Relaxed structures: SnAl2GeO6

Biaxial strain was applied to SnAl2GeO6 in the (0001) plane. Positive strain is tensile. The atoms and the rest of the lattice relaxed, so that the only stress is the imposed one.

SnAl2GeO6 (R3), -1.2% biaxial strain in the (0001) plane, relaxed in PBEsol (VASP):
{"group": "R3", "cell": {"a": 5.041, "c": 13.728}, "sites": [["Al", "3a", 0, 0, 0.4853], ["Al", "3a", 0, 0, 0.9748], ["Ge", "3a", 0, 0, 0.2846], ["O", "9b", 0.0039, 0.6549, 0.225], ["O", "9b", 0.1236, 0.3509, 0.0481], ["Sn", "3a", 0, 0, 0.743]]}

SnAl2GeO6 (R3), +1.2% biaxial strain in the (0001) plane, relaxed in PBEsol (VASP):
{"group": "R3", "cell": {"a": 5.164, "c": 13.541}, "sites": [["Al", "3a", 0, 0, 0.4861], ["Al", "3a", 0, 0, 0.9771], ["Ge", "3a", 0, 0, 0.2837], ["O", "9b", 0.0054, 0.6557, 0.225], ["O", "9b", 0.1198, 0.3541, 0.0478], ["Sn", "3a", 0, 0, 0.7419]]}

SnAl2GeO6 (R3), +2.4% biaxial strain in the (0001) plane, relaxed in PBEsol (VASP):
{"group": "R3", "cell": {"a": 5.225, "c": 13.454}, "sites": [["Al", "3a", 0, 0, 0.4865], ["Al", "3a", 0, 0, 0.9783], ["Ge", "3a", 0, 0, 0.2833], ["O", "9b", 0.0065, 0.6562, 0.225], ["O", "9b", 0.118, 0.3556, 0.0475], ["Sn", "3a", 0, 0, 0.7415]]}

SnAl2GeO6 (R3), +2.4% biaxial strain in the (0001) plane, other dimensions held, relaxed in PBEsol (VASP):
{"group": "R3", "cell": {"a": 5.225, "c": 13.632}, "sites": [["Al", "3a", 0, 0, 0.4867], ["Al", "3a", 0, 0, 0.9779], ["Ge", "3a", 0, 0, 0.284], ["O", "9b", 0.007, 0.6571, 0.2251], ["O", "9b", 0.1183, 0.3554, 0.0469], ["Sn", "3a", 0, 0, 0.7425]]}
